Orthorhombic Au3Ga3Bi2 from first principles

This crystal was modelled from Ag3In3Sb2 (Pmm2; itself made from Ag3Sn by substitution) by replacing Ag by Au, then replacing In by Ga, then replacing Sb by Bi.

Method
Structure relaxed by PBE in the program GPAW. Relaxed separately: the machine-learned potential PET-OMAD-S.

Computing times, on virtual CPUs of a shared server
Method | k-points | One run
PBE (GPAW) | 8×5×7 | 3.9 min on 2 CPUs
revTPSS (VASP) | 8×5×7 | not given
PET-OMAD-S | n/a | under 1 s on 1 CPU
One run is the wall time to compute the 8-atom cell from scratch, at fixed geometry with those k-points, plus any analysis of its bands, orbitals and charges, which differs between methods.

A machine-learned potential finds that this structure, once disturbed, distorts and gains at least 26 meV per atom. The density of states is a broadened average over interpolated bands, and can be 20% or more from the value at the Fermi level itself.

Properties
Method | Formation energy (eV/atom) | Volume per atom (Å³) | Bulk modulus (GPa) | Density of states at E_F (states/eV per atom)
PBE | −0.032 | 24.99 | n/a | 0.44
PET-OMAD-S | 0.005 | 23.33 | 69 | n/a

It has no band gap in PBE.

Stability
At 0 K, PET-OMAD-S finds a vibration that is very soft or unstable.

Structure
The crystal is orthorhombic (Pmm2). Its primitive cell in fractional coordinates:
a, b, c = 4.661, 8.232, 5.211 Å; α, β, γ = 90°, 90°, 90°
Au 0 0.5 0.1846
Au 0.5 0.302 0.0173
Au 0.5 0.698 0.0173
Ga 0.5 0 0.1461
Ga 0 0.2457 0.8272
Ga 0 0.7543 0.8272
Bi 0 0 0.458
Bi 0.5 0.5 0.5223